Relaxed structures: Na2Nb2Se3S

In Na2Nb2Se3S, every S atom was replaced by O or Te. Each began in the structure of Na2Nb2Se3S, and the atoms and the lattice relaxed within its symmetry.

Na2Nb2Se3S (P3m1), relaxed in LDA (SIESTA):
{"group": "P3m1", "cell": {"a": 3.467, "c": 14.586}, "sites": [["Na", "1b", "1/3", "2/3", 0.4902], ["Na", "1b", "1/3", "2/3", 0.9995], ["Nb", "1b", "1/3", "2/3", 0.2338], ["Nb", "1b", "1/3", "2/3", 0.744], ["S", "1a", 0, 0, 0.1312], ["Se", "1a", 0, 0, 0.3483], ["Se", "1c", "2/3", "1/3", 0.6302], ["Se", "1c", "2/3", "1/3", 0.8578]]}

Na2Nb2Se3O (P3m1), unstable to distortion according to a learned potential, relaxed in HSE06 (VASP):
{"group": "P3m1", "cell": {"a": 3.356, "c": 14.436}, "sites": [["Na", "1b", "1/3", "2/3", 0.0169], ["Na", "1b", "1/3", "2/3", 0.4853], ["Nb", "1b", "1/3", "2/3", 0.2179], ["Nb", "1b", "1/3", "2/3", 0.7493], ["O", "1a", 0, 0, 0.1331], ["Se", "1a", 0, 0, 0.3338], ["Se", "1c", "2/3", "1/3", 0.6324], ["Se", "1c", "2/3", "1/3", 0.8661]]}

Na2Nb2Se3Te (P3m1), relaxed in r2SCAN (GPAW):
{"group": "P3m1", "cell": {"a": 3.622, "c": 15.193}, "sites": [["Na", "1b", "1/3", "2/3", 0.4943], ["Na", "1b", "1/3", "2/3", 0.9782], ["Nb", "1b", "1/3", "2/3", 0.2544], ["Nb", "1b", "1/3", "2/3", 0.7377], ["Se", "1a", 0, 0, 0.3605], ["Se", "1c", "2/3", "1/3", 0.6311], ["Se", "1c", "2/3", "1/3", 0.8446], ["Te", "1a", 0, 0, 0.1341]]}

Na2Nb2Se3Te (P3m1), relaxed in mBEEF (VASP):
{"group": "P3m1", "cell": {"a": 3.596, "c": 15.09}, "sites": [["Na", "1b", "1/3", "2/3", 0.4959], ["Na", "1b", "1/3", "2/3", 0.978], ["Nb", "1b", "1/3", "2/3", 0.254], ["Nb", "1b", "1/3", "2/3", 0.7375], ["Se", "1a", 0, 0, 0.3603], ["Se", "1c", "2/3", "1/3", 0.631], ["Se", "1c", "2/3", "1/3", 0.844], ["Te", "1a", 0, 0, 0.1343]]}

Na2Nb2Se3Te (P3m1), relaxed in HSE06 (VASP):
{"group": "P3m1", "cell": {"a": 3.589, "c": 15.265}, "sites": [["Na", "1b", "1/3", "2/3", 0.4942], ["Na", "1b", "1/3", "2/3", 0.9781], ["Nb", "1b", "1/3", "2/3", 0.2545], ["Nb", "1b", "1/3", "2/3", 0.7378], ["Se", "1a", 0, 0, 0.3595], ["Se", "1c", "2/3", "1/3", 0.6323], ["Se", "1c", "2/3", "1/3", 0.8435], ["Te", "1a", 0, 0, 0.1352]]}

Na2Nb2Se3Te (P3m1), relaxed in LDA (SIESTA):
{"group": "P3m1", "cell": {"a": 3.565, "c": 15.085}, "sites": [["Na", "1b", "1/3", "2/3", 0.4945], ["Na", "1b", "1/3", "2/3", 0.9782], ["Nb", "1b", "1/3", "2/3", 0.2545], ["Nb", "1b", "1/3", "2/3", 0.7378], ["Se", "1a", 0, 0, 0.3618], ["Se", "1c", "2/3", "1/3", 0.6299], ["Se", "1c", "2/3", "1/3", 0.8458], ["Te", "1a", 0, 0, 0.1325]]}
